Tetragonal Ir12SnGe3 from first principles

Ir12SnGe3 was modelled from Ir3Ge (I4/mcm) by replacing 25% of the Ge by Sn in an ordered pattern.

Structure relaxed by r2SCAN in the program VASP. Also run on that structure: r2SCAN-L (VASP). Relaxed separately: PBEsol (GPAW) and the machine-learned potential PET-OMat-S.

Computing times, on virtual CPUs of a shared Intel Xeon server
Method | k-points | One run
r2SCAN (VASP) | 6×6×4 | not given
r2SCAN (GPAW) | 6×6×4 | 4.7 min on 8 CPUs
PBEsol (GPAW) | 6×6×4 | 2.6 min on 6 CPUs
r2SCAN-L (VASP) | 6×6×4 | not given
PET-OMat-S | n/a | under 1 s on 1 CPU
One run is the wall time to compute the 16-atom cell from scratch, at fixed geometry with those k-points, plus any analysis of its bands, orbitals and charges, which differs between methods.

r2SCAN-L is an orbital-free form of r2SCAN, which takes the density's Laplacian in place of the kinetic energy density. The density of states is a broadened average over interpolated bands, and can be 20% or more from the value at the Fermi level itself.

data_Ir12SnGe3
_symmetry_space_group_name_H-M 'P-42m'
_symmetry_Int_Tables_number 111
_cell_length_a 5.324
_cell_length_b 5.324
_cell_length_c 8.298
_cell_angle_alpha 90
_cell_angle_beta 90
_cell_angle_gamma 90
loop_
_atom_site_label
_atom_site_fract_x
_atom_site_fract_y
_atom_site_fract_z
Sn1 0 0 0.5
Ge1 0.5 0.5 0
Ge2 0.5 0.5 0.5
Ge3 0 0 0
Ir1 0 0.5 0.5
Ir2 0 0.5 0
Ir3 0.1925 0.1925 0.7608
Ir4 0.313 0.313 0.2489

Property | r2SCAN | PBEsol | PET-OMat-S | r2SCAN-L
Formation energy (eV/atom) | −0.050 | −0.050 | −0.036 | n/a
Volume per atom (Å³) | 14.70 | 14.46 | 14.98 | n/a
Bulk modulus (GPa) | n/a | n/a | 266 | n/a
Density of states within 0.4 eV of E_F (states/eV per atom) | 0.60 | 0.66 | n/a | 0.67

It has no band gap in r2SCAN, and the states at the Fermi level are mainly Ir d.

At 0 K, PET-OMat-S finds no imaginary vibration in a supercell of 64 atoms. Its r2SCAN energy of mixing from Ir3Ge and Ir3Sn in the I4/mcm structure is +21 meV/atom.